Relaxed structures: Ta6NiPt3

Biaxial strain was applied to Ta6NiPt3 in the (100) plane. Positive strain is tensile. Indices refer to the conventional cell of the ordered crystal (Amm2). On the tetragonal axes of the simpler crystal in which Pt and Ni aren't told apart, (100) is of the type {110}. The atoms and the rest of the lattice relaxed, so that the only stress is the imposed one.

Ta6NiPt3 (Amm2), relaxed in PBEsol (our DFT code):
{"group": "Amm2", "cell": {"a": 4.651, "b": 4.651, "c": 15.014}, "sites": [["Ni", "2b", 0.5, 0, 0.3027], ["Pt", "2a", 0, 0, 0.2007], ["Pt", "2a", 0, 0, 0.8028], ["Pt", "2b", 0.5, 0, 0.6999], ["Ta", "2a", 0, 0, 0.0002], ["Ta", "2a", 0, 0, 0.3889], ["Ta", "2a", 0, 0, 0.6096], ["Ta", "2b", 0.5, 0, 0.11], ["Ta", "2b", 0.5, 0, 0.4967], ["Ta", "2b", 0.5, 0, 0.8886]]}

Ta6NiPt3 (Amm2), relaxed in optB86b-vdW (VASP):
{"group": "Amm2", "cell": {"a": 4.677, "b": 4.678, "c": 15.109}, "sites": [["Ni", "2b", 0.5, 0, 0.3031], ["Pt", "2a", 0, 0, 0.2004], ["Pt", "2a", 0, 0, 0.8032], ["Pt", "2b", 0.5, 0, 0.6995], ["Ta", "2a", 0, 0, 0.0002], ["Ta", "2a", 0, 0, 0.3891], ["Ta", "2a", 0, 0, 0.6094], ["Ta", "2b", 0.5, 0, 0.1096], ["Ta", "2b", 0.5, 0, 0.4966], ["Ta", "2b", 0.5, 0, 0.8888]]}

Ta6NiPt3 (Amm2), relaxed in mBEEF (VASP):
{"group": "Amm2", "cell": {"a": 4.628, "b": 4.628, "c": 14.895}, "sites": [["Ni", "2b", 0.5, 0, 0.303], ["Pt", "2a", 0, 0, 0.2003], ["Pt", "2a", 0, 0, 0.8026], ["Pt", "2b", 0.5, 0, 0.6996], ["Ta", "2a", 0, 0, 0.0001], ["Ta", "2a", 0, 0, 0.3892], ["Ta", "2a", 0, 0, 0.6098], ["Ta", "2b", 0.5, 0, 0.1098], ["Ta", "2b", 0.5, 0, 0.4967], ["Ta", "2b", 0.5, 0, 0.8888]]}

Ta6NiPt3 (Amm2), relaxed in HSE06 (our DFT code):
{"group": "Amm2", "cell": {"a": 4.634, "b": 4.635, "c": 15.379}, "sites": [["Ni", "2b", 0.5, 0, 0.3037], ["Pt", "2a", 0, 0, 0.2001], ["Pt", "2a", 0, 0, 0.803], ["Pt", "2b", 0.5, 0, 0.6997], ["Ta", "2a", 0, 0, 0], ["Ta", "2a", 0, 0, 0.3869], ["Ta", "2a", 0, 0, 0.6115], ["Ta", "2b", 0.5, 0, 0.1111], ["Ta", "2b", 0.5, 0, 0.4972], ["Ta", "2b", 0.5, 0, 0.8868]]}

Ta6NiPt3 (Amm2), relaxed in HSE12s (our DFT code):
{"group": "Amm2", "cell": {"a": 4.625, "b": 4.624, "c": 15.408}, "sites": [["Ni", "2b", 0.5, 0, 0.3037], ["Pt", "2a", 0, 0, 0.2001], ["Pt", "2a", 0, 0, 0.803], ["Pt", "2b", 0.5, 0, 0.6997], ["Ta", "2a", 0, 0, 0.3865], ["Ta", "2a", 0, 0, 0.6118], ["Ta", "2a", 0, 0, 0], ["Ta", "2b", 0.5, 0, 0.1114], ["Ta", "2b", 0.5, 0, 0.4973], ["Ta", "2b", 0.5, 0, 0.8865]]}

Ta6NiPt3 (Amm2), relaxed in optB88-vdW (CP2K):
{"group": "Amm2", "cell": {"a": 4.699, "b": 4.7, "c": 15.166}, "sites": [["Ni", "2b", 0.5, 0, 0.3043], ["Pt", "2a", 0, 0, 0.1997], ["Pt", "2a", 0, 0, 0.8037], ["Pt", "2b", 0.5, 0, 0.6988], ["Ta", "2a", 0, 0, 0.0003], ["Ta", "2a", 0, 0, 0.3889], ["Ta", "2a", 0, 0, 0.6095], ["Ta", "2b", 0.5, 0, 0.1098], ["Ta", "2b", 0.5, 0, 0.4965], ["Ta", "2b", 0.5, 0, 0.8885]]}

Ta6NiPt3 (Amm2), -1.5% biaxial strain in the (100) plane, relaxed in PBEsol (our DFT code):
{"group": "Amm2", "cell": {"a": 4.708, "b": 4.582, "c": 14.789}, "sites": [["Ni", "2b", 0.5, 0, 0.6979], ["Pt", "2a", 0, 0, 0.1976], ["Pt", "2a", 0, 0, 0.7995], ["Pt", "2b", 0.5, 0, 0.2993], ["Ta", "2a", 0, 0, 0.3908], ["Ta", "2a", 0, 0, 0.6103], ["Ta", "2a", 0, 0, 0.9998], ["Ta", "2b", 0.5, 0, 0.1113], ["Ta", "2b", 0.5, 0, 0.5033], ["Ta", "2b", 0.5, 0, 0.8901]]}

Ta6NiPt3 (Amm2), -1.5% biaxial strain in the (100) plane, relaxed in r2SCAN (our DFT code):
{"group": "Amm2", "cell": {"a": 4.725, "b": 4.597, "c": 14.94}, "sites": [["Ni", "2b", 0.5, 0, 0.3031], ["Pt", "2a", 0, 0, 0.1999], ["Pt", "2a", 0, 0, 0.803], ["Pt", "2b", 0.5, 0, 0.7001], ["Ta", "2a", 0, 0, 0.0002], ["Ta", "2a", 0, 0, 0.3892], ["Ta", "2a", 0, 0, 0.6097], ["Ta", "2b", 0.5, 0, 0.1101], ["Ta", "2b", 0.5, 0, 0.4967], ["Ta", "2b", 0.5, 0, 0.8881]]}

Ta6NiPt3 (Amm2), -1.5% biaxial strain in the (100) plane, relaxed in HSE06 (our DFT code):
{"group": "Amm2", "cell": {"a": 4.689, "b": 4.563, "c": 15.164}, "sites": [["Ni", "2b", 0.5, 0, 0.6967], ["Pt", "2a", 0, 0, 0.1972], ["Pt", "2a", 0, 0, 0.8001], ["Pt", "2b", 0.5, 0, 0.2996], ["Ta", "2a", 0, 0, 0.3893], ["Ta", "2a", 0, 0, 0.612], ["Ta", "2a", 0, 0, 0], ["Ta", "2b", 0.5, 0, 0.1128], ["Ta", "2b", 0.5, 0, 0.5029], ["Ta", "2b", 0.5, 0, 0.8895]]}

Ta6NiPt3 (Amm2), -1.5% biaxial strain in the (100) plane, relaxed in HSE12s (our DFT code):
{"group": "Amm2", "cell": {"a": 4.68, "b": 4.554, "c": 15.181}, "sites": [["Ni", "2b", 0.5, 0, 0.3033], ["Pt", "2a", 0, 0, 0.1999], ["Pt", "2a", 0, 0, 0.8027], ["Pt", "2b", 0.5, 0, 0.7005], ["Ta", "2a", 0, 0, 0.3877], ["Ta", "2a", 0, 0, 0.611], ["Ta", "2a", 0, 0, 0], ["Ta", "2b", 0.5, 0, 0.1108], ["Ta", "2b", 0.5, 0, 0.4972], ["Ta", "2b", 0.5, 0, 0.8869]]}

Ta6NiPt3 (Amm2), -0.75% biaxial strain in the (100) plane, relaxed in PBEsol (our DFT code):
{"group": "Amm2", "cell": {"a": 4.68, "b": 4.616, "c": 14.901}, "sites": [["Ni", "2b", 0.5, 0, 0.6976], ["Pt", "2a", 0, 0, 0.1974], ["Pt", "2a", 0, 0, 0.7994], ["Pt", "2b", 0.5, 0, 0.2997], ["Ta", "2a", 0, 0, 0.3906], ["Ta", "2a", 0, 0, 0.6107], ["Ta", "2a", 0, 0, 0.9998], ["Ta", "2b", 0.5, 0, 0.1114], ["Ta", "2b", 0.5, 0, 0.5033], ["Ta", "2b", 0.5, 0, 0.8901]]}

Ta6NiPt3 (Amm2), -0.75% biaxial strain in the (100) plane, relaxed in r2SCAN (our DFT code):
{"group": "Amm2", "cell": {"a": 4.696, "b": 4.632, "c": 15.054}, "sites": [["Ni", "2b", 0.5, 0, 0.3034], ["Pt", "2a", 0, 0, 0.2], ["Pt", "2a", 0, 0, 0.8032], ["Pt", "2b", 0.5, 0, 0.6997], ["Ta", "2a", 0, 0, 0.0002], ["Ta", "2a", 0, 0, 0.3888], ["Ta", "2a", 0, 0, 0.6099], ["Ta", "2b", 0.5, 0, 0.1101], ["Ta", "2b", 0.5, 0, 0.4967], ["Ta", "2b", 0.5, 0, 0.8881]]}

Ta6NiPt3 (Amm2), -0.75% biaxial strain in the (100) plane, relaxed in HSE06 (our DFT code):
{"group": "Amm2", "cell": {"a": 4.66, "b": 4.598, "c": 15.28}, "sites": [["Ni", "2b", 0.5, 0, 0.6965], ["Pt", "2a", 0, 0, 0.1971], ["Pt", "2a", 0, 0, 0.8], ["Pt", "2b", 0.5, 0, 0.2999], ["Ta", "2a", 0, 0, 0.3888], ["Ta", "2a", 0, 0, 0.6126], ["Ta", "2a", 0, 0, 0], ["Ta", "2b", 0.5, 0, 0.1131], ["Ta", "2b", 0.5, 0, 0.5029], ["Ta", "2b", 0.5, 0, 0.8891]]}

Ta6NiPt3 (Amm2), -0.75% biaxial strain in the (100) plane, relaxed in HSE12s (our DFT code):
{"group": "Amm2", "cell": {"a": 4.651, "b": 4.589, "c": 15.296}, "sites": [["Ni", "2b", 0.5, 0, 0.6965], ["Pt", "2a", 0, 0, 0.1972], ["Pt", "2a", 0, 0, 0.8], ["Pt", "2b", 0.5, 0, 0.2999], ["Ta", "2a", 0, 0, 0], ["Ta", "2a", 0, 0, 0.3885], ["Ta", "2a", 0, 0, 0.613], ["Ta", "2b", 0.5, 0, 0.1134], ["Ta", "2b", 0.5, 0, 0.5028], ["Ta", "2b", 0.5, 0, 0.8888]]}

Ta6NiPt3 (Amm2), +0.75% biaxial strain in the (100) plane, relaxed in PBEsol (our DFT code):
{"group": "Amm2", "cell": {"a": 4.621, "b": 4.686, "c": 15.127}, "sites": [["Ni", "2b", 0.5, 0, 0.303], ["Pt", "2a", 0, 0, 0.2008], ["Pt", "2a", 0, 0, 0.803], ["Pt", "2b", 0.5, 0, 0.6995], ["Ta", "2a", 0, 0, 0.0002], ["Ta", "2a", 0, 0, 0.3885], ["Ta", "2a", 0, 0, 0.6098], ["Ta", "2b", 0.5, 0, 0.11], ["Ta", "2b", 0.5, 0, 0.4967], ["Ta", "2b", 0.5, 0, 0.8885]]}

Ta6NiPt3 (Amm2), +0.75% biaxial strain in the (100) plane, relaxed in r2SCAN (our DFT code):
{"group": "Amm2", "cell": {"a": 4.637, "b": 4.703, "c": 15.281}, "sites": [["Ni", "2b", 0.5, 0, 0.304], ["Pt", "2a", 0, 0, 0.2002], ["Pt", "2a", 0, 0, 0.8035], ["Pt", "2b", 0.5, 0, 0.6988], ["Ta", "2a", 0, 0, 0.0003], ["Ta", "2a", 0, 0, 0.3879], ["Ta", "2a", 0, 0, 0.6104], ["Ta", "2b", 0.5, 0, 0.1102], ["Ta", "2b", 0.5, 0, 0.4967], ["Ta", "2b", 0.5, 0, 0.888]]}

Ta6NiPt3 (Amm2), +0.75% biaxial strain in the (100) plane, relaxed in HSE06 (our DFT code):
{"group": "Amm2", "cell": {"a": 4.607, "b": 4.667, "c": 15.511}, "sites": [["Ni", "2b", 0.5, 0, 0.304], ["Pt", "2a", 0, 0, 0.2002], ["Pt", "2a", 0, 0, 0.8032], ["Pt", "2b", 0.5, 0, 0.6992], ["Ta", "2a", 0, 0, 0], ["Ta", "2a", 0, 0, 0.3865], ["Ta", "2a", 0, 0, 0.6117], ["Ta", "2b", 0.5, 0, 0.1112], ["Ta", "2b", 0.5, 0, 0.4972], ["Ta", "2b", 0.5, 0, 0.8867]]}

Ta6NiPt3 (Amm2), +0.75% biaxial strain in the (100) plane, relaxed in HSE12s (our DFT code):
{"group": "Amm2", "cell": {"a": 4.598, "b": 4.658, "c": 15.527}, "sites": [["Ni", "2b", 0.5, 0, 0.304], ["Pt", "2a", 0, 0, 0.2003], ["Pt", "2a", 0, 0, 0.8032], ["Pt", "2b", 0.5, 0, 0.6993], ["Ta", "2a", 0, 0, 0.3862], ["Ta", "2a", 0, 0, 0.612], ["Ta", "2a", 0, 0, 0], ["Ta", "2b", 0.5, 0, 0.1114], ["Ta", "2b", 0.5, 0, 0.4973], ["Ta", "2b", 0.5, 0, 0.8865]]}

Ta6NiPt3 (Amm2), +1.5% biaxial strain in the (100) plane, relaxed in PBEsol (our DFT code):
{"group": "Amm2", "cell": {"a": 4.592, "b": 4.721, "c": 15.239}, "sites": [["Ni", "2b", 0.5, 0, 0.3033], ["Pt", "2a", 0, 0, 0.2009], ["Pt", "2a", 0, 0, 0.8032], ["Pt", "2b", 0.5, 0, 0.699], ["Ta", "2a", 0, 0, 0.0002], ["Ta", "2a", 0, 0, 0.388], ["Ta", "2a", 0, 0, 0.61], ["Ta", "2b", 0.5, 0, 0.1101], ["Ta", "2b", 0.5, 0, 0.4967], ["Ta", "2b", 0.5, 0, 0.8885]]}

Ta6NiPt3 (Amm2), +1.5% biaxial strain in the (100) plane, relaxed in optB86b-vdW (VASP):
{"group": "Amm2", "cell": {"a": 4.618, "b": 4.748, "c": 15.335}, "sites": [["Ni", "2b", 0.5, 0, 0.3038], ["Pt", "2a", 0, 0, 0.2006], ["Pt", "2a", 0, 0, 0.8036], ["Pt", "2b", 0.5, 0, 0.6986], ["Ta", "2a", 0, 0, 0.0003], ["Ta", "2a", 0, 0, 0.3883], ["Ta", "2a", 0, 0, 0.6096], ["Ta", "2b", 0.5, 0, 0.1097], ["Ta", "2b", 0.5, 0, 0.4966], ["Ta", "2b", 0.5, 0, 0.8888]]}

Ta6NiPt3 (Amm2), +1.5% biaxial strain in the (100) plane, relaxed in r2SCAN (our DFT code):
{"group": "Amm2", "cell": {"a": 4.607, "b": 4.738, "c": 15.395}, "sites": [["Ni", "2b", 0.5, 0, 0.3043], ["Pt", "2a", 0, 0, 0.2003], ["Pt", "2a", 0, 0, 0.8038], ["Pt", "2b", 0.5, 0, 0.6983], ["Ta", "2a", 0, 0, 0.0003], ["Ta", "2a", 0, 0, 0.3875], ["Ta", "2a", 0, 0, 0.6105], ["Ta", "2b", 0.5, 0, 0.1103], ["Ta", "2b", 0.5, 0, 0.4967], ["Ta", "2b", 0.5, 0, 0.888]]}

Ta6NiPt3 (Amm2), +1.5% biaxial strain in the (100) plane, relaxed in mBEEF (VASP):
{"group": "Amm2", "cell": {"a": 4.569, "b": 4.698, "c": 15.118}, "sites": [["Ni", "2b", 0.5, 0, 0.3036], ["Pt", "2a", 0, 0, 0.2005], ["Pt", "2a", 0, 0, 0.8031], ["Pt", "2b", 0.5, 0, 0.6986], ["Ta", "2a", 0, 0, 0.0002], ["Ta", "2a", 0, 0, 0.3885], ["Ta", "2a", 0, 0, 0.6101], ["Ta", "2b", 0.5, 0, 0.1098], ["Ta", "2b", 0.5, 0, 0.4968], ["Ta", "2b", 0.5, 0, 0.8888]]}

Ta6NiPt3 (Amm2), +1.5% biaxial strain in the (100) plane, relaxed in HSE06 (our DFT code):
{"group": "Amm2", "cell": {"a": 4.578, "b": 4.702, "c": 15.626}, "sites": [["Ni", "2b", 0.5, 0, 0.3044], ["Pt", "2a", 0, 0, 0.2003], ["Pt", "2a", 0, 0, 0.8035], ["Pt", "2b", 0.5, 0, 0.6987], ["Ta", "2a", 0, 0, 0], ["Ta", "2a", 0, 0, 0.3862], ["Ta", "2a", 0, 0, 0.6118], ["Ta", "2b", 0.5, 0, 0.1112], ["Ta", "2b", 0.5, 0, 0.4972], ["Ta", "2b", 0.5, 0, 0.8868]]}

Ta6NiPt3 (Amm2), +1.5% biaxial strain in the (100) plane, relaxed in HSE12s (our DFT code):
{"group": "Amm2", "cell": {"a": 4.569, "b": 4.693, "c": 15.643}, "sites": [["Ni", "2b", 0.5, 0, 0.3043], ["Pt", "2a", 0, 0, 0.2003], ["Pt", "2a", 0, 0, 0.8034], ["Pt", "2b", 0.5, 0, 0.6987], ["Ta", "2a", 0, 0, 0.3859], ["Ta", "2a", 0, 0, 0.6122], ["Ta", "2a", 0, 0, 0], ["Ta", "2b", 0.5, 0, 0.1114], ["Ta", "2b", 0.5, 0, 0.4972], ["Ta", "2b", 0.5, 0, 0.8865]]}

Ta6NiPt3 (Amm2), +1.5% biaxial strain in the (100) plane, relaxed in optB88-vdW (CP2K):
{"group": "Amm2", "cell": {"a": 4.64, "b": 4.771, "c": 15.393}, "sites": [["Ni", "2b", 0.5, 0, 0.3051], ["Pt", "2a", 0, 0, 0.1999], ["Pt", "2a", 0, 0, 0.8042], ["Pt", "2b", 0.5, 0, 0.6978], ["Ta", "2a", 0, 0, 0.0003], ["Ta", "2a", 0, 0, 0.3882], ["Ta", "2a", 0, 0, 0.6097], ["Ta", "2b", 0.5, 0, 0.1098], ["Ta", "2b", 0.5, 0, 0.4964], ["Ta", "2b", 0.5, 0, 0.8887]]}

Ta6NiPt3 (Amm2), +1.5% biaxial strain in the (100) plane, other dimensions held, relaxed in PBEsol (our DFT code):
{"group": "Amm2", "cell": {"a": 4.651, "b": 4.721, "c": 15.239}, "sites": [["Ni", "2b", 0.5, 0, 0.3035], ["Pt", "2a", 0, 0, 0.2004], ["Pt", "2a", 0, 0, 0.8033], ["Pt", "2b", 0.5, 0, 0.699], ["Ta", "2a", 0, 0, 0.0002], ["Ta", "2a", 0, 0, 0.3881], ["Ta", "2a", 0, 0, 0.6102], ["Ta", "2b", 0.5, 0, 0.1102], ["Ta", "2b", 0.5, 0, 0.4967], ["Ta", "2b", 0.5, 0, 0.8883]]}

Ta6NiPt3 (Amm2), +1.5% biaxial strain in the (100) plane, other dimensions held, relaxed in r2SCAN (our DFT code):
{"group": "Amm2", "cell": {"a": 4.668, "b": 4.738, "c": 15.395}, "sites": [["Ni", "2b", 0.5, 0, 0.3046], ["Pt", "2a", 0, 0, 0.1997], ["Pt", "2a", 0, 0, 0.8039], ["Pt", "2b", 0.5, 0, 0.6983], ["Ta", "2a", 0, 0, 0.0003], ["Ta", "2a", 0, 0, 0.3877], ["Ta", "2a", 0, 0, 0.6108], ["Ta", "2b", 0.5, 0, 0.1104], ["Ta", "2b", 0.5, 0, 0.4966], ["Ta", "2b", 0.5, 0, 0.8878]]}

Ta6NiPt3 (Amm2), +1.5% biaxial strain in the (100) plane, other dimensions held, relaxed in HSE06 (our DFT code):
{"group": "Amm2", "cell": {"a": 4.632, "b": 4.702, "c": 15.626}, "sites": [["Ni", "2b", 0.5, 0, 0.3046], ["Pt", "2a", 0, 0, 0.1998], ["Pt", "2a", 0, 0, 0.8035], ["Pt", "2b", 0.5, 0, 0.6987], ["Ta", "2a", 0, 0, 0], ["Ta", "2a", 0, 0, 0.3863], ["Ta", "2a", 0, 0, 0.6121], ["Ta", "2b", 0.5, 0, 0.1113], ["Ta", "2b", 0.5, 0, 0.4972], ["Ta", "2b", 0.5, 0, 0.8866]]}

Ta6NiPt3 (Amm2), +1.5% biaxial strain in the (100) plane, other dimensions held, relaxed in HSE12s (our DFT code):
{"group": "Amm2", "cell": {"a": 4.624, "b": 4.693, "c": 15.643}, "sites": [["Ni", "2b", 0.5, 0, 0.3045], ["Pt", "2a", 0, 0, 0.1998], ["Pt", "2a", 0, 0, 0.8035], ["Pt", "2b", 0.5, 0, 0.6988], ["Ta", "2a", 0, 0, 0.3859], ["Ta", "2a", 0, 0, 0.6124], ["Ta", "2a", 0, 0, 0], ["Ta", "2b", 0.5, 0, 0.1116], ["Ta", "2b", 0.5, 0, 0.4973], ["Ta", "2b", 0.5, 0, 0.8863]]}
